Crystal record: ScBi3Se6 (P21/m)

The starting structure is a calculated one from the Alexandria database (agm003578103).

Method
The geometry is from PBEsol (420 eV cutoff) under symmetry constraints. Single-point runs followed with the hybrid HSE06. Values from the machine-learned potential PET-OMAD-S follow a separate relaxation.

Computing times, on virtual CPUs of a shared Intel Xeon server
Method | k-points | One run
PBEsol | 2×5×2 | 95 s on 2 CPUs
r2SCAN | 2×5×2 | 53 s on 2 CPUs
HISS+SOC | 1×3×1 | 2.7 min on 8 CPUs
HSE06 | 2×4×2 | 72 s on 12 CPUs
PET-OMAD-S | n/a | under 1 s on 1 CPU
One run is the wall time to compute the 20-atom cell from scratch, at fixed geometry with those k-points, plus any analysis of its bands, orbitals and charges, which differs between methods. Semilocal runs correct the energies, forces and stresses of HSE06 for a coarse k-mesh, and a single run's time leaves them out.

Spin-orbit coupling is left out of the properties listed below, though the crystal holds Bi. The HSE06 k-mesh is coarse, which can put its gap about 0.05 eV off.

Structure
data_ScBi3Se6
_symmetry_space_group_name_H-M 'P21/m'
_symmetry_Int_Tables_number 11
_cell_length_a 11.749
_cell_length_b 3.983
_cell_length_c 11.893
_cell_angle_alpha 90
_cell_angle_beta 105.95
_cell_angle_gamma 90
loop_
_atom_site_label
_atom_site_fract_x
_atom_site_fract_y
_atom_site_fract_z
Sc1 0.0359 0.75 0.1821
Se1 0.9049 0.25 0.0392
Se2 0.2204 0.25 0.2091
Se3 0.0742 0.25 0.3756
Se4 0.5891 0.25 0.4084
Se5 0.1829 0.25 0.7532
Se6 0.4735 0.75 0.1203
Bi1 0.3066 0.25 0.014
Bi2 0.1487 0.75 0.5869
Bi3 0.5814 0.25 0.6632

Sc has 8 Se at 2.79 to 2.98 Å.

Properties
Band gap (eV): PBEsol gives 0.61, HSE06 gives 1.16
Formation energy (eV/atom): PBEsol gives −0.645, PET-OMAD-S gives −0.653
Volume per atom (Å³): PBEsol gives 26.76, PET-OMAD-S gives 26.68
Bulk modulus (GPa): PBEsol gives 41, PET-OMAD-S gives 38
Harmonic-mean electron mass (m_e): PBEsol gives 0.263, HSE06 gives 0.303
Harmonic-mean hole mass (m_e): PBEsol gives 0.86, HSE06 gives 0.77

In PBEsol the gap is indirect; the valence edge is mainly Se p; the conduction edge is mainly Bi p.

Stability
At 0 K, PBEsol finds no imaginary vibration at the zone centre.